Relaxed structures from a DFT study of interstitial B in Nb2O5 (C2/c)

They can include metastable forms and reference structures, such as a clean host or a free molecule. Learned potentials proposed many of the starting structures, and made any amorphous part.

A periodic cell (BNb20O50, charge +3), relaxed in r2SCAN:
71
Lattice="6.3972 -7.3394 0.0298 -7.8231 -2.4465 5.3619 -4.9713 -7.3394 -5.4214" pbc="T T T"
Nb -0.815 -13.462 -4.06
Nb -3.562 -10.991 -4.091
O -5.462 -7.056 -4.13
Nb -3.697 -6.583 -3.972
O -1.792 -15.021 -3.38
O -1.736 -10.164 -3.397
O 2.299 -11.784 -3.005
O -4.248 -9.455 -2.941
O -7.101 -10.042 -2.561
O -0.806 -7.536 -2.627
O -0.696 -12.517 -2.513
O -3.32 -6.939 -2.073
O -3.247 -11.892 -2.024
O 3.162 -9.405 -1.963
Nb -4.209 -13.422 -1.381
Nb -1.43 -10.934 -1.404
O 0.361 -10.248 -1.358
Nb -7.86 -8.525 -1.388
Nb -1.426 -6.063 -1.364
O 0.336 -5.317 -1.378
O -6.007 -12.73 -1.328
Nb -4.316 -8.612 -1.305
O -6.051 -7.828 -1.349
Nb 2.138 -6 -1.324
Nb 2.156 -10.903 -1.25
O -2.442 -14.291 -0.662
O -8.845 -11.888 -0.74
O -2.43 -9.409 -0.739
O 3.916 -6.977 -0.708
O -2.459 -4.534 -0.709
O -4.966 -5.216 -0.312
O -4.94 -10.168 -0.237
O 1.398 -7.587 -0.181
O 1.415 -2.77 -0.249
O -7.846 -9.531 0.138
O -1.42 -7.057 0.146
O -4.93 -14.838 0.178
O -7.8 -14.426 0.163
O -1.491 -11.92 0.178
O -1.417 -2.176 0.171
O -10.387 -10.256 0.586
O -3.92 -7.727 0.63
O -3.951 -2.809 0.632
O 2.427 -5.252 0.69
O -4.075 -12.739 0.886
Nb -8.487 -11.089 1.271
O -0.349 -9.355 1.323
Nb -2.107 -8.608 1.331
Nb 1.421 -8.585 1.334
Nb -8.291 -6.085 1.318
Nb -4.851 -6.128 1.273
Nb -2.093 -3.694 1.337
B -4.499 -14.026 1.383
O -6.731 -11.803 1.371
Nb -5.006 -10.921 1.449
O -6.639 -6.949 1.35
O -0.339 -4.452 1.371
O -9.688 -7.465 1.899
O -3.163 -10.151 1.987
O -3.148 -5.254 1.978
O -5.703 -4.617 2.372
O -5.754 -9.471 2.468
O 0.651 -7.125 2.576
O -2.124 -7.614 2.856
O -8.459 -5.107 2.852
O -4.641 -6.976 3.364
O -4.654 -2.11 3.357
Nb -5.66 -3.678 3.929
Nb -2.803 -10.932 4.053
O -1.019 -10.207 4.078
Nb -2.811 -6.097 4.05

A periodic cell (BNb20O50, charge +1), relaxed in r2SCAN:
71
Lattice="6.3972 -7.3394 0.0298 -7.8231 -2.4465 5.3619 -4.9713 -7.3394 -5.4214" pbc="T T T"
Nb -3.482 -11.018 -4.063
O -5.29 -6.858 -4.122
Nb -0.739 -13.53 -4.044
Nb -3.474 -6.284 -3.98
O -1.709 -15.053 -3.378
O -1.726 -10.162 -3.41
O 1.81 -11.818 -3.012
O -4.249 -9.478 -2.933
O -7.095 -10.055 -2.585
O -0.726 -7.637 -2.585
O -0.744 -12.536 -2.511
O -3.311 -6.901 -2.077
O -3.253 -11.876 -2.028
O 3.17 -9.453 -1.999
O -6.09 -12.717 -1.501
Nb -1.398 -10.947 -1.378
Nb -4.288 -8.554 -1.366
Nb -7.83 -8.538 -1.382
O -6.043 -7.787 -1.399
Nb -1.385 -6.081 -1.396
O 0.355 -5.323 -1.357
Nb -4.252 -13.352 -1.313
Nb 2.156 -10.947 -1.269
O 0.383 -10.205 -1.341
Nb 2.132 -6.108 -1.311
O -8.82 -11.884 -0.741
O -2.466 -9.425 -0.725
O 3.987 -6.939 -0.671
O -2.453 -4.545 -0.734
O -2.578 -14.424 -0.647
O -5.01 -10.09 -0.273
O -4.963 -5.191 -0.252
O 1.449 -2.717 -0.195
O 1.427 -7.572 -0.115
O -1.372 -11.971 0.133
O -7.7 -9.598 0.119
O -1.442 -7.072 0.144
O -5.293 -14.477 0.212
O -1.419 -2.154 0.16
O -7.606 -14.24 0.348
O -10.271 -10.103 0.589
O -3.959 -2.803 0.634
O -3.829 -12.485 0.654
O -3.959 -7.715 0.659
O 2.532 -5.229 0.672
B -6.403 -13.775 1.037
O -6.578 -12.293 1.16
Nb -8.372 -11.102 1.251
Nb -4.982 -10.977 1.326
O -0.36 -9.353 1.321
Nb -2.141 -8.604 1.314
O -6.776 -6.899 1.255
Nb -5.016 -6.191 1.292
Nb -8.566 -6.106 1.302
O -0.321 -4.411 1.343
Nb -2.093 -3.702 1.313
Nb 1.397 -8.599 1.415
O -3.197 -10.12 1.992
O -9.636 -7.645 2
O -3.159 -5.255 1.998
O -5.693 -4.643 2.448
O -5.761 -9.566 2.508
O 0.705 -7.146 2.641
O -8.498 -5.14 2.847
O -2.123 -7.657 2.887
O -4.655 -7.004 3.349
O -4.619 -2.15 3.363
Nb -2.89 -6.067 3.898
Nb -2.828 -10.946 4.018
O -1.047 -10.205 4.041
Nb -5.687 -3.669 3.988

A periodic cell (BNb20O50, charge -1), relaxed in r2SCAN:
71
Lattice="6.3972 -7.3394 0.0298 -7.8231 -2.4465 5.3619 -4.9713 -7.3394 -5.4214" pbc="T T T"
O -5.483 -7.311 -4.203
Nb -0.723 -13.457 -4.121
Nb -3.514 -11.116 -4.066
Nb -3.519 -6.168 -3.787
B -4.646 -8.114 -3.519
O -1.777 -15.034 -3.402
O -1.824 -10.108 -3.396
O -4.485 -9.374 -3.127
O 2.051 -11.993 -2.81
O -7.085 -10.021 -2.583
O -0.712 -12.524 -2.547
O -0.674 -7.559 -2.499
O -3.283 -11.863 -2.027
O 3.147 -9.41 -2.026
O -3.052 -6.832 -1.831
Nb -1.532 -11.021 -1.383
O 0.3 -10.241 -1.411
Nb -7.799 -8.52 -1.424
Nb 2.195 -6.114 -1.408
O 0.475 -5.26 -1.357
Nb -4.317 -13.589 -1.258
O -6.024 -12.676 -1.319
Nb 2.061 -10.901 -1.297
O -6.024 -7.762 -1.315
Nb -4.189 -8.354 -1.24
Nb -1.302 -5.996 -1.246
O -2.417 -14.301 -0.709
O -8.842 -11.903 -0.719
O -2.412 -9.376 -0.728
O 3.952 -6.987 -0.722
O -2.423 -4.506 -0.684
O -4.924 -10.043 -0.278
O 1.429 -7.632 -0.228
O -4.975 -5.123 -0.171
O 1.421 -2.762 -0.164
O -4.959 -15.022 -0.135
O -7.765 -14.447 0.138
O -7.844 -9.506 0.132
O -1.431 -2.203 0.118
O -1.422 -11.948 0.179
O -1.306 -7.031 0.252
O -10.345 -10.192 0.637
O -3.93 -12.599 0.672
O -3.895 -7.627 0.669
O 2.456 -5.3 0.689
O -3.953 -2.798 0.662
O -6.763 -11.752 1.276
Nb -4.969 -11.052 1.251
Nb -8.544 -10.995 1.328
Nb -2.087 -8.612 1.341
O -6.73 -6.895 1.305
Nb -8.513 -6.192 1.288
O -0.368 -4.454 1.332
Nb -2.132 -3.715 1.313
O -0.332 -9.355 1.363
Nb 1.45 -8.554 1.354
Nb -4.985 -6.083 1.385
O -3.162 -10.137 1.95
O -9.519 -7.696 1.993
O -3.127 -5.245 2.023
O -5.686 -9.495 2.398
O 0.687 -7.074 2.523
O -5.662 -4.62 2.532
O -8.511 -5.168 2.813
O -2.108 -7.615 2.873
O -4.616 -7 3.362
O -4.654 -2.088 3.379
Nb -2.861 -11.004 3.971
O -1.068 -10.261 4.019
Nb -2.825 -6.054 4.025
Nb -5.672 -3.589 4.095

A periodic cell (BNb20O50, atomic moments summing to 0.9 μB), relaxed in r2SCAN:
71
Lattice="6.3972 -7.3394 0.0298 -7.8231 -2.4465 5.3619 -4.9713 -7.3394 -5.4214" pbc="T T T"
O -5.44 -7.271 -4.244
Nb -0.751 -13.47 -4.113
Nb -3.528 -11.124 -4.07
Nb -3.484 -6.147 -3.802
B -4.685 -8.123 -3.526
O -1.755 -15.041 -3.407
O -1.826 -10.109 -3.39
O -4.503 -9.373 -3.139
O 2.043 -12.018 -2.804
O -0.717 -12.528 -2.556
O -7.1 -10.028 -2.574
O -0.666 -7.558 -2.491
O -3.274 -11.86 -2.032
O 3.148 -9.426 -2.037
O -3.04 -6.832 -1.834
Nb -1.528 -11.007 -1.38
O 0.307 -10.253 -1.414
Nb -7.805 -8.528 -1.397
Nb 2.196 -6.115 -1.421
Nb -4.308 -13.569 -1.267
O -6.029 -12.684 -1.334
Nb 2.078 -10.896 -1.305
Nb -4.179 -8.338 -1.259
O -6.024 -7.772 -1.343
O 0.478 -5.26 -1.344
Nb -1.296 -5.992 -1.232
O -2.412 -14.302 -0.71
O -8.84 -11.902 -0.705
O -2.418 -9.377 -0.735
O 3.939 -6.994 -0.727
O -2.422 -4.503 -0.683
O -4.926 -10.043 -0.299
O 1.429 -7.632 -0.226
O -4.968 -5.129 -0.173
O 1.428 -2.762 -0.157
O -4.941 -15.01 -0.13
O -7.762 -14.461 0.144
O -1.438 -2.195 0.129
O -1.421 -11.942 0.178
O -7.856 -9.507 0.15
O -1.314 -7.026 0.265
O -3.928 -12.592 0.664
O -10.371 -10.2 0.669
O -3.905 -7.637 0.666
O 2.456 -5.304 0.691
O -3.957 -2.802 0.656
Nb -4.963 -11.035 1.233
O -6.758 -11.753 1.282
Nb 1.44 -8.56 1.347
O -6.727 -6.893 1.304
Nb -8.507 -6.171 1.29
O -0.372 -4.458 1.335
Nb -2.141 -3.717 1.325
Nb -8.538 -11.012 1.353
O -0.334 -9.348 1.354
Nb -2.096 -8.607 1.351
Nb -4.981 -6.088 1.376
O -3.167 -10.138 1.954
O -9.514 -7.686 1.993
O -3.138 -5.245 2.03
O -5.689 -9.492 2.385
O 0.708 -7.076 2.525
O -5.67 -4.624 2.54
O -8.514 -5.166 2.819
O -2.106 -7.618 2.88
O -4.611 -6.998 3.364
O -4.654 -2.091 3.382
Nb -2.856 -10.998 3.985
O -1.067 -10.265 4.009
Nb -2.831 -6.058 4.043
Nb -5.67 -3.59 4.087

A periodic cell (BNb20O50, charge +2, atomic moments summing to 0.9 μB), relaxed in r2SCAN:
71
Lattice="6.3972 -7.3394 0.0298 -7.8231 -2.4465 5.3619 -4.9713 -7.3394 -5.4214" pbc="T T T"
Nb -3.498 -11.024 -4.076
O -5.294 -6.846 -4.123
Nb -0.744 -13.533 -4.04
Nb -3.477 -6.273 -3.989
O -1.725 -15.046 -3.369
O -1.724 -10.164 -3.408
O 1.811 -11.805 -3.016
O -4.247 -9.484 -2.931
O -7.099 -10.056 -2.577
O -0.733 -7.634 -2.588
O -0.746 -12.53 -2.516
O -3.306 -6.897 -2.085
O -3.254 -11.881 -2.034
O 3.178 -9.456 -1.993
O -6.092 -12.71 -1.497
Nb -1.4 -10.952 -1.371
Nb -7.829 -8.546 -1.367
Nb -4.278 -8.55 -1.373
O -6.046 -7.799 -1.393
Nb -1.393 -6.073 -1.389
O 0.365 -5.338 -1.354
Nb -4.251 -13.364 -1.337
Nb 2.153 -10.942 -1.277
O 0.38 -10.202 -1.339
Nb 2.14 -6.102 -1.324
O -8.836 -11.895 -0.744
O -2.466 -9.426 -0.721
O 3.987 -6.938 -0.675
O -2.458 -4.544 -0.731
O -2.581 -14.43 -0.641
O -5.003 -10.081 -0.256
O -4.965 -5.194 -0.263
O 1.44 -2.715 -0.199
O 1.44 -7.577 -0.119
O -1.377 -11.978 0.137
O -7.701 -9.61 0.125
O -1.438 -7.073 0.143
O -5.292 -14.466 0.211
O -1.423 -2.153 0.175
O -7.604 -14.218 0.349
O -10.284 -10.104 0.589
O -3.961 -2.808 0.636
O -3.835 -12.488 0.655
O -3.95 -7.709 0.656
O 2.534 -5.223 0.664
B -6.399 -13.754 1.036
O -6.567 -12.262 1.163
Nb -8.408 -11.109 1.261
Nb -4.942 -10.978 1.329
O -0.359 -9.348 1.32
Nb -2.136 -8.598 1.315
O -6.774 -6.907 1.262
Nb -5.011 -6.184 1.279
Nb -8.553 -6.113 1.312
O -0.326 -4.422 1.335
Nb -2.099 -3.705 1.324
Nb 1.405 -8.61 1.396
O -3.177 -10.133 1.989
O -9.63 -7.645 2
O -3.163 -5.26 2.001
O -5.693 -4.644 2.442
O -5.761 -9.582 2.509
O 0.694 -7.141 2.628
O -2.133 -7.659 2.891
O -8.494 -5.143 2.852
O -4.652 -7.009 3.347
O -4.627 -2.138 3.354
Nb -2.887 -6.066 3.906
Nb -2.823 -10.952 4.034
O -1.044 -10.21 4.045
Nb -5.685 -3.667 3.978

A periodic cell (BNb20O50, charge +3), relaxed in r2SCAN:
71
Lattice="6.3972 -7.3394 0.0298 -7.8231 -2.4465 5.3619 -4.9713 -7.3394 -5.4214" pbc="T T T"
Nb -0.705 -13.559 -4.194
Nb -3.533 -11.069 -4.093
O -5.336 -6.866 -4.103
Nb -3.507 -6.122 -4.111
O -1.739 -15.017 -3.462
O -1.684 -10.21 -3.398
O 2.164 -11.948 -2.896
O -4.219 -9.503 -2.913
O -7.018 -9.973 -2.579
O -0.738 -7.622 -2.517
O -0.445 -12.775 -2.256
O -3.139 -11.901 -2.082
O 3.148 -9.396 -2.053
O -3.247 -6.978 -2.033
Nb -4.229 -13.407 -1.416
O -6.012 -12.657 -1.376
Nb -1.438 -10.914 -1.354
Nb 2.199 -10.908 -1.383
O 0.367 -10.284 -1.362
Nb -7.911 -8.581 -1.411
Nb -4.195 -8.545 -1.383
O -6.041 -7.486 -1.399
B -6.039 -6.083 -1.389
Nb 2.088 -6.091 -1.353
O 0.335 -5.33 -1.366
Nb -1.444 -6.087 -1.349
O -8.84 -11.849 -0.76
O -2.43 -14.312 -0.721
O -2.458 -9.387 -0.707
O 3.97 -6.952 -0.663
O -2.535 -4.569 -0.686
O -5.234 -5.443 -0.492
O -4.947 -14.949 -0.255
O -5.049 -9.97 -0.249
O 1.422 -7.641 -0.234
O 1.449 -2.728 -0.212
O -7.806 -9.478 0.142
O -1.472 -2.178 0.118
O -7.841 -14.345 0.207
O -1.446 -11.934 0.159
O -1.424 -7.046 0.194
O -3.944 -12.555 0.641
O -10.325 -10.14 0.625
O -3.941 -7.662 0.688
O 2.458 -5.261 0.694
O -3.997 -2.864 0.654
O -6.756 -11.739 1.284
Nb -8.557 -11.055 1.313
Nb -4.986 -11.019 1.27
O -0.369 -9.32 1.333
Nb 1.409 -8.612 1.314
O -6.732 -6.837 1.317
Nb -8.564 -6.141 1.292
O -0.355 -4.416 1.328
Nb -2.135 -3.687 1.33
Nb -2.14 -8.566 1.382
Nb -4.954 -6.196 1.45
O -9.559 -7.69 1.943
O -3.179 -10.117 1.979
O -3.175 -5.219 1.99
O -5.681 -4.55 2.413
O -5.694 -9.493 2.47
O 0.715 -7.069 2.488
O -8.531 -5.158 2.83
O -2.139 -7.595 2.923
O -4.677 -6.961 3.326
O -4.639 -2.068 3.363
Nb -2.819 -10.965 3.982
Nb -5.691 -3.656 4.013
O -1.06 -10.22 4.052
Nb -2.807 -6.041 4.062

A periodic cell (BNb20O50, charge +2, atomic moments summing to 0.9 μB), relaxed in r2SCAN:
71
Lattice="6.3972 -7.3394 0.0298 -7.8231 -2.4465 5.3619 -4.9713 -7.3394 -5.4214" pbc="T T T"
O -5.345 -6.904 -4.072
Nb -3.562 -6.185 -4.096
Nb -0.718 -13.492 -4.008
Nb -3.535 -11.108 -3.93
O -1.755 -15.039 -3.403
O -1.742 -10.14 -3.387
O 2.124 -11.995 -2.891
O -4.248 -9.487 -2.947
O -0.71 -12.521 -2.467
O -7.121 -10.069 -2.546
O -0.622 -7.562 -2.535
O -3.252 -11.889 -2.052
O 3.256 -9.492 -2.038
O -3.22 -6.995 -2.007
Nb -4.313 -13.456 -1.381
O -6.072 -12.697 -1.387
Nb 2.157 -11.004 -1.363
Nb -7.793 -8.534 -1.412
O -6.027 -7.794 -1.358
Nb -1.522 -6.16 -1.382
O 0.359 -5.084 -1.366
Nb -1.386 -10.975 -1.318
O 0.383 -10.24 -1.337
Nb -4.271 -8.574 -1.34
Nb 2.204 -6.136 -1.344
O -2.471 -14.321 -0.722
O -8.935 -11.938 -0.702
O -2.444 -9.439 -0.714
O 3.94 -6.978 -0.677
O -2.424 -4.553 -0.703
O 1.164 -3.026 -0.447
O -4.992 -15.015 -0.258
O -4.962 -10.105 -0.223
O 1.354 -7.557 -0.211
O -4.949 -5.183 -0.241
O -7.874 -9.547 0.108
O -7.818 -14.419 0.167
O -1.442 -11.948 0.231
O -1.411 -7.063 0.175
O -1.447 -2.163 0.185
O -3.971 -12.644 0.647
O -10.401 -10.236 0.633
O -3.913 -7.74 0.665
O 2.458 -5.239 0.725
O -3.948 -2.797 0.653
Nb -8.516 -6.286 1.168
O -6.757 -11.788 1.316
Nb -8.534 -11.06 1.312
Nb -4.947 -11.122 1.31
O -0.357 -9.327 1.315
Nb -2.167 -8.641 1.347
Nb 1.409 -8.603 1.314
O -6.723 -6.907 1.303
Nb -4.944 -6.158 1.304
Nb -2.17 -3.724 1.34
O -0.341 -4.425 1.361
O -9.592 -7.732 1.921
O -3.119 -10.244 2
O -3.147 -5.273 1.988
O -5.65 -9.536 2.489
O 0.692 -7.076 2.497
O -5.652 -4.633 2.486
O -2.159 -7.658 2.885
O -8.279 -5.454 3.127
O -4.683 -2.077 3.32
O -4.663 -7.013 3.364
Nb -2.858 -10.968 4.04
O -1.063 -10.31 4.04
B -7.467 -6.117 4.01
Nb -2.875 -6.119 4.046
Nb -5.623 -3.592 3.993

A periodic cell (BNb20O50, charge +1), relaxed in r2SCAN:
71
Lattice="6.3972 -7.3394 0.0298 -7.8231 -2.4465 5.3619 -4.9713 -7.3394 -5.4214" pbc="T T T"
Nb -0.69 -13.547 -4.2
Nb -3.509 -11.077 -4.081
O -5.333 -6.883 -4.114
Nb -3.517 -6.119 -4.077
O -1.754 -15.015 -3.453
O -1.678 -10.208 -3.404
O 2.155 -11.942 -2.887
O -4.226 -9.503 -2.922
O -7.025 -9.981 -2.579
O -0.717 -7.637 -2.514
O -0.447 -12.755 -2.238
O -3.119 -11.907 -2.086
O 3.135 -9.391 -2.048
O -3.231 -6.964 -2.044
Nb -4.219 -13.427 -1.392
O -6.002 -12.674 -1.362
Nb -1.433 -10.919 -1.363
Nb 2.194 -10.91 -1.358
O 0.37 -10.266 -1.354
Nb -7.887 -8.582 -1.434
Nb -4.208 -8.565 -1.373
O -6.033 -7.465 -1.404
B -6.04 -6.068 -1.379
Nb -1.455 -6.093 -1.371
Nb 2.07 -6.083 -1.355
O 0.321 -5.313 -1.39
O -8.841 -11.852 -0.763
O -2.411 -14.295 -0.715
O -2.446 -9.375 -0.725
O 3.948 -6.963 -0.671
O -2.536 -4.56 -0.686
O -5.24 -5.429 -0.483
O -5.036 -9.986 -0.254
O -4.935 -14.952 -0.243
O 1.411 -7.636 -0.221
O 1.446 -2.734 -0.204
O -7.81 -9.473 0.138
O -1.461 -2.181 0.123
O -7.849 -14.358 0.18
O -1.448 -11.906 0.174
O -1.419 -7.045 0.184
O -3.95 -12.56 0.645
O -10.331 -10.157 0.627
O -3.939 -7.66 0.679
O 2.434 -5.286 0.663
O -4.003 -2.857 0.661
O -6.762 -11.745 1.253
Nb -8.565 -11.037 1.294
Nb -5.001 -11.025 1.288
O -0.368 -9.323 1.346
Nb 1.415 -8.603 1.33
O -6.753 -6.833 1.299
Nb -8.565 -6.136 1.278
Nb -2.112 -3.698 1.316
Nb -2.139 -8.568 1.358
O -0.337 -4.426 1.351
Nb -4.96 -6.205 1.479
O -9.551 -7.701 1.941
O -3.18 -10.109 1.977
O -3.162 -5.213 1.974
O -5.678 -4.565 2.433
O -5.695 -9.507 2.464
O 0.702 -7.065 2.489
O -8.529 -5.137 2.826
O -2.134 -7.594 2.902
O -4.664 -6.975 3.365
O -4.642 -2.072 3.366
Nb -2.83 -10.966 3.98
Nb -2.811 -6.035 4.03
Nb -5.698 -3.643 4.032
O -1.065 -10.22 4.061

A periodic cell (BNb48O120, charge +3), relaxed in r2SCAN:
169
Lattice="-12.7944 0 -0.0595 -3.5454 7.3394 -10.813 -3.5454 -7.3394 -10.813" pbc="T T T"
O -17.436 -0.351 -20.95
O -7.438 0.461 -20.263
O -10.255 -0.364 -19.631
O -12.773 0.285 -19.164
O -15.624 -0.278 -18.759
O -11.75 -2.081 -18.264
O -18.171 0.355 -18.315
Nb -9.945 -1.19 -17.586
O -8.157 -0.463 -17.575
Nb -16.316 1.27 -17.599
Nb -12.76 1.265 -17.629
O -14.551 2.001 -17.611
Nb -6.397 -1.232 -17.541
O -17.362 -2.091 -16.961
O -17.365 2.804 -16.968
O -10.97 0.357 -16.939
O -13.498 -0.279 -16.484
O -7.093 -2.747 -16.395
O -7.076 2.154 -16.432
O -16.341 0.274 -16.078
O -9.942 2.724 -16.051
O -9.933 -2.172 -16.048
O -12.463 -2.805 -15.568
O -12.46 2.074 -15.571
O -6.06 -0.378 -15.52
O -8.87 -4.442 -14.865
Nb -10.66 -3.703 -14.892
Nb -7.088 -3.737 -14.854
O -15.266 -1.986 -14.919
Nb -17.051 -1.284 -14.912
Nb -13.485 -1.247 -14.948
O -8.861 0.453 -14.885
Nb -10.646 1.168 -14.909
Nb -7.074 1.179 -14.888
O -15.276 2.906 -14.92
Nb -17.051 3.628 -14.919
Nb -13.473 3.604 -14.928
O -5.223 -2.89 -14.186
O -11.681 -0.367 -14.246
O -5.282 2.101 -14.203
O -11.698 4.527 -14.241
O -14.191 -4.62 -13.753
O -14.201 0.286 -13.77
O -14.22 5.177 -13.753
O -7.756 -2.19 -13.688
O -7.805 2.723 -13.723
O -10.667 -2.724 -13.355
O -17.059 -0.297 -13.381
O -10.653 2.154 -13.36
O -16.97 4.674 -13.398
O -16.793 -5.459 -13.124
O -6.695 -4.591 -12.85
O -13.196 -2.073 -12.893
O -13.181 2.809 -12.869
O -6.777 0.363 -12.832
O -6.768 5.25 -12.828
B -15.986 -6.115 -12.22
Nb -11.367 -6.102 -12.196
Nb -7.804 -6.101 -12.186
O -9.586 -5.358 -12.193
Nb -14.159 -3.581 -12.24
O -15.985 -2.962 -12.217
Nb -11.367 -1.16 -12.209
Nb -7.807 -1.162 -12.175
O -9.588 -0.444 -12.19
Nb -14.203 1.256 -12.229
Nb -4.972 1.256 -12.154
O -15.985 1.987 -12.222
Nb -11.357 3.665 -12.214
Nb -7.822 3.661 -12.166
O -9.588 4.43 -12.191
Nb -14.111 6.085 -12.202
Nb -5.068 6.08 -12.183
Nb -5.013 -3.58 -12.142
O -12.398 0.364 -11.551
O -12.409 5.251 -11.553
O -12.482 -4.592 -11.533
O -5.981 -2.072 -11.49
O -5.994 2.809 -11.513
O -15.18 -5.461 -11.316
O -14.911 -0.297 -11.062
O -8.508 -2.725 -11.028
O -8.523 2.153 -11.022
O -14.998 4.675 -11.045
O -8.504 7.047 -11.037
O -11.369 -7.08 -10.66
O -11.42 -2.19 -10.696
O -11.371 2.724 -10.659
O -4.989 -4.619 -10.629
O -4.973 0.285 -10.613
O -4.954 5.178 -10.629
O -13.951 -2.888 -10.195
O -13.893 2.101 -10.179
O -7.494 -5.264 -10.142
O -7.495 -0.366 -10.135
O -7.478 4.527 -10.143
Nb -5.723 -6.142 -9.456
O -10.306 -4.442 -9.521
Nb -12.087 -3.733 -9.528
Nb -8.516 -3.705 -9.492
O -3.91 -1.987 -9.463
Nb -14.921 -1.283 -9.53
O -10.315 0.452 -9.498
Nb -12.103 1.179 -9.494
Nb -8.531 1.167 -9.472
O -3.899 2.906 -9.463
Nb -14.92 3.629 -9.524
Nb -5.703 3.604 -9.455
O -10.294 5.339 -9.488
Nb -12.071 6.068 -9.471
Nb -8.509 6.067 -9.492
Nb -14.914 -6.232 -9.382
Nb -5.692 -1.248 -9.435
O -13.127 -5.266 -8.87
O -13.116 -0.378 -8.863
O -6.713 -2.804 -8.815
O -6.715 2.074 -8.812
O -13.114 4.533 -8.849
O -2.829 -4.588 -8.354
O -9.243 -2.173 -8.335
O -2.833 0.274 -8.304
O -9.233 2.725 -8.334
O -2.844 5.157 -8.277
O -12.08 -2.747 -7.986
O -12.099 2.154 -7.95
O -5.682 -5.178 -7.921
O -5.677 -0.279 -7.899
O -5.685 4.609 -7.935
O -8.196 -4.527 -7.451
O -14.607 -2.092 -7.481
O -14.605 2.803 -7.473
O -8.206 0.358 -7.445
Nb -6.404 -3.621 -6.766
Nb -2.83 -3.635 -6.775
O -4.608 -2.91 -6.769
Nb -12.778 -1.231 -6.841
Nb -9.229 -1.191 -6.797
O -11.018 -0.464 -6.807
Nb -6.414 1.265 -6.755
Nb -2.858 1.27 -6.783
O -4.624 2.002 -6.771
Nb -12.8 3.704 -6.793
Nb -9.225 3.72 -6.805
O -11.022 4.429 -6.799
O -7.427 -2.081 -6.118
O -13.799 0.356 -6.127
O -7.435 2.811 -6.119
O -9.951 2.159 -5.652
O -9.945 -2.731 -5.635
O -3.553 -0.28 -5.626
O -12.787 -2.181 -5.292
O -6.403 0.285 -5.219
O -12.802 2.751 -5.213
O -8.921 -0.364 -4.752
O -2.517 -2.806 -4.72
O -2.504 2.071 -4.7
Nb -13.507 1.106 -4.245
O -5.338 -2 -4.082
Nb -7.123 -1.274 -4.079
Nb -3.561 -1.27 -4.1
O -11.737 0.46 -4.117
Nb -9.905 1.2 -4.116
O -1.739 -0.352 -3.435
O -8.138 2.077 -3.429
O -4.259 0.258 -2.909
O -7.127 -0.291 -2.534
O -9.65 0.339 -2.049
O -12.44 -0.183 -1.41
O -2.433 0.341 -0.705

A periodic cell (BNb20O50, charge +3), relaxed in r2SCAN:
71
Lattice="6.3972 -7.3394 0.0298 -7.8231 -2.4465 5.3619 -4.9713 -7.3394 -5.4214" pbc="T T T"
Nb -0.715 -13.532 -4.08
Nb -3.568 -11.007 -4.083
O -5.337 -6.872 -4.082
Nb -3.543 -6.123 -4.089
O -1.829 -14.987 -3.379
O -1.75 -10.139 -3.385
O 2.13 -11.923 -2.911
O -4.293 -9.5 -2.926
O -0.699 -12.498 -2.539
O -7.096 -10.102 -2.539
O -0.699 -7.589 -2.505
O -3.257 -11.864 -2.074
O 3.157 -9.379 -2.011
O -3.236 -6.96 -2.038
O -5.98 -13.019 -1.708
Nb -1.331 -11.011 -1.421
Nb 2.166 -10.949 -1.381
Nb -7.799 -8.638 -1.426
Nb -4.31 -8.481 -1.41
O -6.073 -7.76 -1.419
Nb -1.458 -6.074 -1.363
O 0.332 -5.28 -1.362
O 0.37 -10.193 -1.342
Nb 2.058 -6.04 -1.262
Nb -3.971 -13.286 -1.05
O -2.431 -9.421 -0.759
O -2.408 -14.306 -0.712
O -8.84 -11.821 -0.734
O 3.932 -6.943 -0.651
O -2.475 -4.495 -0.708
O -5.006 -5.154 -0.262
O -4.965 -14.949 -0.238
O -4.956 -10.033 -0.207
O 1.4 -7.576 -0.155
O 1.434 -2.693 -0.203
O -7.824 -14.371 0.154
O -1.496 -11.966 0.153
O -7.815 -9.478 0.171
O -1.408 -7.041 0.162
O -1.452 -2.125 0.209
O -10.342 -10.134 0.63
O -3.925 -7.684 0.636
O -4.011 -12.552 0.714
O 2.446 -5.216 0.683
O -3.978 -2.784 0.668
Nb -2.184 -8.771 1.102
O -6.79 -11.765 1.237
Nb -8.596 -11.019 1.331
O -0.388 -9.323 1.336
Nb -4.92 -6.109 1.272
O -0.37 -4.445 1.291
Nb -2.127 -3.718 1.288
Nb -5.098 -10.919 1.391
Nb 1.436 -8.625 1.359
O -6.699 -6.887 1.372
Nb -8.432 -6.151 1.407
O -9.557 -7.655 1.936
O -3.174 -10.107 2.021
O -3.17 -5.239 1.959
O -5.74 -9.457 2.508
O -5.675 -4.606 2.487
O 0.478 -7.052 2.562
O -1.96 -7.544 2.722
B -0.817 -6.817 2.872
O -8.504 -5.128 2.895
O -4.605 -7.001 3.368
O -4.68 -2.044 3.356
O -1.098 -10.181 4.036
Nb -5.746 -3.589 4
Nb -2.878 -10.933 4.059
Nb -3.039 -6.059 4.068
